Relaxed structures: InTaO4

In InTaO4, one In atom in 4 was replaced by Ca or Y. All runs used one cell of 24 atoms, in which the atoms and the lattice relaxed.

InTaO4 (P2/c), relaxed in vdW-DF3-opt1 (Quantum ESPRESSO):
{"group": "P2/c", "cell": {"a": 4.837, "b": 5.807, "c": 5.171, "beta": 91.25}, "sites": [["In", "2e", 0, 0.1771, 0.75], ["O", "4g", 0.2404, 0.1189, 0.0984], ["O", "4g", 0.2844, 0.398, 0.5639], ["Ta", "2f", 0.5, 0.3274, 0.25]]}

Ca substituting for In in InTaO4 (P2/c), 1 in 4, spin-polarized, relaxed in r2SCAN (our DFT code):
24
Lattice="-4.7601 0 -5.1901 5.0578 0 -5.2241 4.9089 -5.8186 -0.017" pbc="T T T"
Ta 2.715 -3.929 -9.121
In 0.284 -1.034 -9.145
O 3.953 -5.164 -8.468
O 3.75 -2.351 -8.126
O 1.655 -3.539 -7.458
O 1.423 -0.758 -7.356
Ca 5.095 -4.74 -6.526
Ta 2.624 -1.9 -6.493
O 3.907 -0.702 -5.771
O -1.051 -0.758 -5.661
O -1.283 -3.539 -5.559
O 3.605 -3.43 -5.479
O 6.44 -2.351 -4.926
O 1.508 -2.264 -4.883
O 1.312 -5.096 -4.7
O 6.237 -5.164 -4.584
Ta 2.566 -3.9 -3.914
In 0.089 -1.034 -3.873
O 3.821 -5.096 -3.128
O 3.624 -2.264 -2.945
O 1.527 -3.43 -2.348
O 1.225 -0.702 -2.057
In 4.946 -4.78 -1.319
Ta 2.508 -1.9 -1.335

Ca substituting for In in InTaO4 (P2/c), 1 in 4, spin-polarized, relaxed in PBEsol (our DFT code):
24
Lattice="-4.758 0 -5.1833 5.0477 0 -5.2101 4.9029 -5.8204 -0.0134" pbc="T T T"
Ta 2.705 -3.933 -9.101
In 0.276 -1.032 -9.122
O 3.949 -5.161 -8.446
O 3.736 -2.349 -8.11
O 1.65 -3.537 -7.439
O 1.41 -0.757 -7.333
Ca 5.084 -4.744 -6.509
Ta 2.62 -1.906 -6.481
O 3.901 -0.702 -5.757
O -1.048 -0.757 -5.659
O -1.287 -3.537 -5.553
O 3.599 -3.432 -5.474
O 1.506 -2.273 -4.867
O 6.432 -2.349 -4.909
O 1.308 -5.097 -4.691
O 6.219 -5.161 -4.573
Ta 2.56 -3.893 -3.904
In 0.086 -1.032 -3.869
O 3.812 -5.097 -3.118
O 3.614 -2.273 -2.942
O 1.521 -3.432 -2.335
O 1.219 -0.702 -2.052
In 4.939 -4.781 -1.313
Ta 2.5 -1.906 -1.327

Ca substituting for In in InTaO4 (P2/c), 1 in 4, spin-polarized, relaxed in r2SCAN+D3(BJ)-ATM (our DFT code):
24
Lattice="-4.7528 0 -5.1799 5.0509 0 -5.2146 4.9019 -5.8034 -0.0173" pbc="T T T"
Ta 2.712 -3.92 -9.104
In 0.284 -1.035 -9.128
O 3.947 -5.156 -8.448
O 3.748 -2.348 -8.109
O 1.65 -3.526 -7.447
O 1.423 -0.749 -7.344
Ca 5.088 -4.723 -6.514
Ta 2.62 -1.892 -6.48
O 3.902 -0.695 -5.759
O -1.05 -0.749 -5.649
O -1.278 -3.526 -5.546
O 3.603 -3.419 -5.467
O 1.503 -2.262 -4.876
O 6.428 -2.348 -4.919
O 1.31 -5.088 -4.693
O 6.229 -5.156 -4.579
Ta 2.563 -3.893 -3.907
In 0.088 -1.035 -3.865
O 3.815 -5.088 -3.12
O 3.622 -2.262 -2.938
O 1.522 -3.419 -2.346
O 1.224 -0.695 -2.054
In 4.939 -4.765 -1.317
Ta 2.506 -1.892 -1.333

Y substituting for In in InTaO4 (P2/c), 1 in 4, relaxed in r2SCAN (our DFT code):
24
Lattice="-4.7531 0 -5.1648 5.0647 0 -5.2118 4.9089 -5.7873 -0.0235" pbc="T T T"
Ta 2.727 -3.917 -9.091
In 0.277 -1.055 -9.123
O 3.965 -5.136 -8.376
O 3.768 -2.346 -8.077
O 1.647 -3.504 -7.459
O 1.401 -0.701 -7.311
Y 5.104 -4.659 -6.509
Ta 2.611 -1.877 -6.487
O 3.894 -0.692 -5.751
O -1.011 -0.701 -5.659
O -1.257 -3.504 -5.511
O 3.625 -3.434 -5.473
O 1.522 -2.278 -4.878
O 6.439 -2.346 -4.941
O 1.32 -5.091 -4.682
O 6.242 -5.136 -4.642
Ta 2.571 -3.897 -3.903
In 0.112 -1.055 -3.847
O 3.823 -5.091 -3.124
O 3.62 -2.278 -2.928
O 1.518 -3.434 -2.332
O 1.248 -0.692 -2.055
In 4.948 -4.747 -1.321
Ta 2.531 -1.877 -1.319

Y substituting for In in InTaO4 (P2/c), 1 in 4, relaxed in PBEsol (our DFT code):
24
Lattice="-4.7491 0 -5.1557 5.0555 0 -5.1981 4.9023 -5.7847 -0.0212" pbc="T T T"
Ta 2.719 -3.913 -9.07
In 0.274 -1.053 -9.1
O 3.958 -5.133 -8.35
O 3.757 -2.346 -8.061
O 1.64 -3.497 -7.442
O 1.392 -0.695 -7.287
Y 5.094 -4.659 -6.492
Ta 2.605 -1.88 -6.471
O -1.009 -0.695 -5.655
O 3.887 -0.691 -5.735
O -1.257 -3.497 -5.501
O 3.619 -3.433 -5.467
O 1.519 -2.283 -4.862
O 6.431 -2.346 -4.924
O 1.315 -5.091 -4.671
O 6.229 -5.133 -4.634
Ta 2.566 -3.891 -3.893
In 0.109 -1.053 -3.842
O 3.817 -5.091 -3.116
O 3.613 -2.283 -2.925
O 1.513 -3.433 -2.32
O 1.245 -0.691 -2.051
In 4.941 -4.747 -1.315
Ta 2.527 -1.88 -1.315

Y substituting for In in InTaO4 (P2/c), 1 in 4, relaxed in vdW-DF3-opt1 (Quantum ESPRESSO):
24
Lattice="-4.7525 0 -5.1651 5.0606 0 -5.2089 4.9065 -5.787 -0.0219" pbc="T T T"
Ta 2.723 -3.918 -9.088
In 0.276 -1.058 -9.12
O 3.961 -5.146 -8.362
O 3.769 -2.352 -8.074
O 1.636 -3.496 -7.458
O 1.396 -0.686 -7.31
Y 5.099 -4.656 -6.506
Ta 2.607 -1.877 -6.484
O -1.01 -0.686 -5.658
O 3.891 -0.682 -5.743
O -1.251 -3.496 -5.51
O 3.628 -3.429 -5.475
O 6.43 -2.352 -4.938
O 1.514 -2.287 -4.873
O 1.317 -5.102 -4.686
O 6.237 -5.146 -4.649
Ta 2.569 -3.897 -3.901
In 0.109 -1.058 -3.847
O 3.821 -5.102 -3.117
O 3.624 -2.287 -2.929
O 1.51 -3.429 -2.327
O 1.246 -0.682 -2.06
In 4.945 -4.744 -1.319
Ta 2.53 -1.877 -1.318

Y substituting for In in InTaO4 (P2/c), 1 in 4, relaxed in r2SCAN+D3(BJ)-ATM (our DFT code):
24
Lattice="-4.7465 0 -5.1548 5.0595 0 -5.2033 4.903 -5.7715 -0.0243" pbc="T T T"
Ta 2.725 -3.91 -9.075
In 0.279 -1.055 -9.108
O 3.961 -5.128 -8.359
O 3.768 -2.343 -8.06
O 1.643 -3.491 -7.449
O 1.401 -0.692 -7.301
Y 5.099 -4.64 -6.498
Ta 2.608 -1.868 -6.475
O 3.89 -0.685 -5.74
O -1.01 -0.692 -5.647
O -1.252 -3.491 -5.499
O 3.623 -3.421 -5.461
O 1.518 -2.275 -4.872
O 6.429 -2.343 -4.936
O 1.319 -5.083 -4.675
O 6.236 -5.128 -4.637
Ta 2.569 -3.89 -3.896
In 0.112 -1.055 -3.84
O 3.819 -5.083 -3.117
O 3.62 -2.275 -2.921
O 1.514 -3.421 -2.331
O 1.248 -0.685 -2.052
In 4.942 -4.731 -1.319
Ta 2.529 -1.868 -1.318
